Relaxed structures: Na2UO4

In Na2UO4, one Na atom in 8 was replaced by Mg, Ca or Sr. All runs used one cell of 28 atoms, in which the atoms and the lattice relaxed.

Na2UO4 (Pbam), relaxed in PBEsol (our DFT code):
{"group": "Pbam", "cell": {"a": 5.687, "b": 9.756, "c": 3.494}, "sites": [["Na", "4g", 0.0571, 0.3154, 0], ["O", "4g", 0.209, 0.0534, 0], ["O", "4h", 0.146, 0.822, 0.5], ["U", "2b", 0, 0, 0.5]]}

Na2UO4 (Pbam), relaxed in LDA+U (our DFT code):
{"group": "Pbam", "cell": {"a": 5.596, "b": 9.448, "c": 3.484}, "sites": [["Na", "4g", 0.0604, 0.3173, 0], ["O", "4g", 0.215, 0.0544, 0], ["O", "4h", 0.1449, 0.8175, 0.5], ["U", "2b", 0, 0, 0.5]]}

Na2UO4 (Pbam), relaxed in OFR2 (VASP):
{"group": "Pbam", "cell": {"a": 5.654, "b": 9.639, "c": 3.494}, "sites": [["Na", "4g", 0.0622, 0.3147, 0], ["O", "4g", 0.2125, 0.0522, 0], ["O", "4h", 0.1436, 0.8181, 0.5], ["U", "2b", 0, 0, 0.5]]}

Mg substituting for Na in Na2UO4 (Pbam), 1 in 8, spin-polarized, relaxed in PBEsol (our DFT code):
28
Lattice="-5.5722 -0.0304 -3.477 5.5722 0.0304 -3.477 -0.0532 -9.8433 0" pbc="T T T"
O 1.671 -6.6 -5.425
O -0.883 -8.014 -5.332
O -1.865 -3.292 -5.261
U -0.059 -9.805 -5.216
U -2.803 -4.985 -5.199
O 0.884 -1.679 -5.195
O -4.486 -9.165 -3.477
O 1.076 -9.188 -3.477
Na -2.482 -8.01 -3.477
Na 2.981 -8.027 -3.477
Mg -5.382 -7.013 -3.477
Na 0.281 -6.735 -3.477
O 3.969 -5.7 -3.477
O -1.646 -5.558 -3.477
O 1.621 -4.422 -3.477
O -3.881 -4.252 -3.477
Na -0.276 -3.096 -3.477
Na 5.311 -3 -3.477
Na -3.051 -1.911 -3.477
Na 2.521 -1.88 -3.477
O -1.223 -0.456 -3.477
O 4.404 -0.516 -3.477
U -2.803 -4.985 -1.755
O 0.884 -1.679 -1.759
U -0.059 -9.805 -1.738
O -1.865 -3.292 -1.693
O -0.883 -8.014 -1.621
O 1.671 -6.6 -1.529

Mg substituting for Na in Na2UO4 (Pbam), 1 in 8, spin-polarized, relaxed in r2SCAN (our DFT code):
28
Lattice="-5.5645 -0.0316 -3.4932 5.5645 0.0316 -3.4932 -0.0554 -9.8182 0" pbc="T T T"
O -0.892 -8.003 -5.352
O 1.671 -6.582 -5.447
O -1.86 -3.28 -5.285
U -0.066 -9.784 -5.24
U -2.795 -4.97 -5.223
O 0.883 -1.673 -5.221
O 1.076 -9.158 -3.493
O -4.485 -9.12 -3.493
Na -2.478 -7.989 -3.493
Na 2.98 -8.003 -3.493
Mg -5.368 -6.991 -3.493
Na 0.288 -6.721 -3.493
O 3.99 -5.691 -3.493
O -1.63 -5.549 -3.493
O 1.612 -4.398 -3.493
O -3.884 -4.229 -3.493
Na -0.283 -3.089 -3.493
Na 5.296 -2.995 -3.493
Na -3.053 -1.913 -3.493
Na 2.511 -1.881 -3.493
O -1.236 -0.471 -3.493
O 4.384 -0.526 -3.493
U -2.795 -4.97 -1.764
O 0.883 -1.673 -1.765
U -0.066 -9.784 -1.747
O -1.86 -3.28 -1.701
O -0.892 -8.003 -1.635
O 1.671 -6.582 -1.54

Mg substituting for Na in Na2UO4 (Pbam), 1 in 8, spin-polarized, relaxed in HSE06 (our DFT code):
28
Lattice="-5.5753 -0.018 -3.4811 5.5753 0.018 -3.4811 -0.031 -9.9224 0" pbc="T T T"
O 1.649 -6.622 -5.426
O -0.908 -8.18 -5.308
O -1.825 -3.355 -5.265
U -0.04 -9.872 -5.222
U -2.792 -5.021 -5.204
O 0.914 -1.587 -5.208
O -4.51 -9.159 -3.481
O 1.07 -9.222 -3.481
Na 2.975 -8.053 -3.481
Na -2.502 -8.028 -3.481
Mg -5.349 -6.982 -3.481
Na 0.299 -6.745 -3.481
O 4.012 -5.828 -3.481
O -1.647 -5.65 -3.481
O 1.642 -4.411 -3.481
O -3.871 -4.241 -3.481
Na -0.274 -3.175 -3.481
Na 5.325 -3.075 -3.481
Na -3.004 -1.978 -3.481
Na 2.566 -1.968 -3.481
O 4.431 -0.562 -3.481
O -1.197 -0.503 -3.481
U -2.792 -5.021 -1.758
O 0.914 -1.587 -1.754
U -0.04 -9.872 -1.741
O -0.908 -8.18 -1.655
O -1.825 -3.355 -1.698
O 1.649 -6.622 -1.537

Ca substituting for Na in Na2UO4 (Pbam), 1 in 8, spin-polarized, relaxed in PBEsol (our DFT code):
28
Lattice="-5.6977 -0.0005 -3.4914 5.6977 0.0005 -3.4914 -0.0009 -9.7518 0" pbc="T T T"
O -0.798 -7.94 -5.286
O 1.989 -6.651 -5.261
O 0.832 -1.731 -5.251
U -0.009 -9.74 -5.237
U -2.84 -4.892 -5.235
O -2.028 -3.141 -5.219
O 1.176 -9.221 -3.491
O -4.535 -9.107 -3.491
Na -2.438 -7.975 -3.491
Na 3.123 -7.998 -3.491
Ca -5.336 -6.696 -3.491
Na 0.342 -6.669 -3.491
O -1.651 -5.416 -3.491
O 4.104 -5.434 -3.491
O -4.13 -4.492 -3.491
O 1.67 -4.383 -3.491
Na -0.316 -3.084 -3.491
Na 5.366 -3.046 -3.491
Na -3.16 -1.79 -3.491
Na 2.517 -1.81 -3.491
O -1.227 -0.463 -3.491
O 4.493 -0.501 -3.491
O -2.028 -3.141 -1.764
U -0.009 -9.74 -1.745
O -0.798 -7.94 -1.697
O 1.989 -6.651 -1.722
U -2.84 -4.892 -1.748
O 0.832 -1.731 -1.732

Ca substituting for Na in Na2UO4 (Pbam), 1 in 8, spin-polarized, relaxed in r2SCAN (our DFT code):
28
Lattice="-5.7056 -0.0022 -3.5087 5.7056 0.0022 -3.5087 -0.0037 -9.7147 0" pbc="T T T"
U -0.014 -9.714 -5.263
O -0.802 -7.924 -5.307
O 1.997 -6.623 -5.281
U -2.843 -4.863 -5.261
O 0.827 -1.731 -5.278
O -2.031 -3.113 -5.245
O 1.183 -9.193 -3.509
O -4.535 -9.082 -3.509
Na 3.123 -7.96 -3.509
Na -2.442 -7.939 -3.509
Ca -5.337 -6.66 -3.509
Na 0.349 -6.633 -3.509
O -1.639 -5.396 -3.509
O 4.122 -5.408 -3.509
O -4.148 -4.457 -3.509
O 1.66 -4.346 -3.509
Na -0.327 -3.09 -3.509
Na 5.361 -3.043 -3.509
Na -3.169 -1.788 -3.509
Na 2.515 -1.808 -3.509
O -1.238 -0.473 -3.509
O 4.49 -0.509 -3.509
U -0.014 -9.714 -1.755
U -2.843 -4.863 -1.756
O -2.031 -3.113 -1.773
O -0.802 -7.924 -1.711
O 1.997 -6.623 -1.737
O 0.827 -1.731 -1.74

Ca substituting for Na in Na2UO4 (Pbam), 1 in 8, spin-polarized, relaxed in HSE06 (our DFT code):
28
Lattice="-5.7288 0.0042 -3.4932 5.7288 -0.0042 -3.4932 0.0072 -9.8052 0" pbc="T T T"
O -0.785 -8.056 -5.28
O 2.001 -6.666 -5.259
O 0.822 -1.674 -5.255
U 0.002 -9.791 -5.24
U -2.853 -4.912 -5.239
O -2.036 -3.174 -5.221
O 1.183 -9.27 -3.493
O -4.557 -9.155 -3.493
Na -2.459 -7.983 -3.493
Na 3.115 -8 -3.493
Ca -5.344 -6.681 -3.493
Na 0.36 -6.643 -3.493
O -1.651 -5.474 -3.493
O 4.141 -5.502 -3.493
O -4.165 -4.489 -3.493
O 1.674 -4.372 -3.493
Na -0.331 -3.171 -3.493
Na 5.383 -3.112 -3.493
Na 2.557 -1.865 -3.493
Na -3.142 -1.832 -3.493
O -1.221 -0.465 -3.493
O 4.534 -0.515 -3.493
O -2.036 -3.174 -1.766
U 0.002 -9.791 -1.746
O -0.785 -8.056 -1.706
O 2.001 -6.666 -1.727
U -2.853 -4.912 -1.748
O 0.822 -1.674 -1.731

Sr substituting for Na in Na2UO4 (Pbam), 1 in 8, spin-polarized, relaxed in PBEsol (our DFT code):
28
Lattice="-5.7649 -0.0079 -3.4944 5.7649 0.0079 -3.4944 -0.0136 -9.8805 0" pbc="T T T"
O 0.831 -1.771 -5.262
O -0.845 -8.125 -5.248
O 2.066 -6.683 -5.205
U -2.87 -4.909 -5.243
O -2.062 -3.157 -5.21
U -0.021 -0.037 -5.239
O 1.161 -9.386 -3.494
O -4.621 -9.276 -3.494
Na -2.474 -8.092 -3.494
Na 3.116 -8.14 -3.494
Sr -5.418 -6.776 -3.494
Na 0.336 -6.788 -3.494
O -1.675 -5.458 -3.494
O 4.135 -5.385 -3.494
O -4.153 -4.517 -3.494
O 1.708 -4.375 -3.494
Na -0.325 -3.119 -3.494
Na 5.42 -3.065 -3.494
Na -3.205 -1.815 -3.494
Na 2.535 -1.833 -3.494
O -1.226 -0.535 -3.494
O 4.546 -0.533 -3.494
O 2.066 -6.683 -1.784
O -2.062 -3.157 -1.779
U -0.021 -0.037 -1.75
O -0.845 -8.125 -1.741
U -2.87 -4.909 -1.746
O 0.831 -1.771 -1.726

Sr substituting for Na in Na2UO4 (Pbam), 1 in 8, spin-polarized, relaxed in r2SCAN (our DFT code):
28
Lattice="-5.7737 -0.011 -3.5117 5.7737 0.011 -3.5117 -0.0191 -9.851 0" pbc="T T T"
O -0.852 -8.113 -5.268
U -2.874 -4.884 -5.269
O 0.823 -1.774 -5.288
U -0.025 -0.047 -5.263
O 2.078 -6.657 -5.223
O -2.07 -3.135 -5.236
O 1.165 -9.364 -3.512
O -4.621 -9.264 -3.512
Na -2.479 -8.071 -3.512
Na 3.114 -8.118 -3.512
Sr -5.422 -6.753 -3.512
Na 0.341 -6.757 -3.512
O -1.661 -5.439 -3.512
O 4.154 -5.352 -3.512
O -4.167 -4.484 -3.512
O 1.698 -4.344 -3.512
Na -0.336 -3.123 -3.512
Na 5.417 -3.061 -3.512
Na -3.219 -1.811 -3.512
Na 2.532 -1.827 -3.512
O -1.239 -0.545 -3.512
O 4.541 -0.54 -3.512
O -0.852 -8.113 -1.755
O 2.078 -6.657 -1.8
U -2.874 -4.884 -1.754
O -2.07 -3.135 -1.788
U -0.025 -0.047 -1.76
O 0.823 -1.774 -1.735

Sr substituting for Na in Na2UO4 (Pbam), 1 in 8, spin-polarized, relaxed in OFR2 (VASP):
28
Lattice="-5.7405 -0.0149 -3.4942 5.7405 0.0149 -3.4942 -0.0257 -9.8063 0" pbc="T T T"
O 0.822 -1.794 -5.26
O -0.854 -8.056 -5.242
O 2.066 -6.644 -5.197
U -2.859 -4.863 -5.242
O -2.057 -3.1 -5.21
U -0.024 -0.05 -5.238
O 1.156 -9.331 -3.494
O -4.592 -9.239 -3.494
Na -2.466 -8.051 -3.494
Na 3.088 -8.065 -3.494
Sr -5.391 -6.733 -3.494
Na 0.338 -6.74 -3.494
O -1.653 -5.404 -3.494
O 4.13 -5.312 -3.494
O -4.145 -4.476 -3.494
O 1.685 -4.331 -3.494
Na -0.35 -3.079 -3.494
Na 5.377 -3.048 -3.494
Na -3.223 -1.778 -3.494
Na 2.508 -1.827 -3.494
O -1.236 -0.539 -3.494
O 4.513 -0.53 -3.494
O 2.066 -6.644 -1.791
O -2.057 -3.1 -1.779
U -0.024 -0.05 -1.751
O -0.854 -8.056 -1.746
U -2.859 -4.863 -1.746
O 0.822 -1.794 -1.728
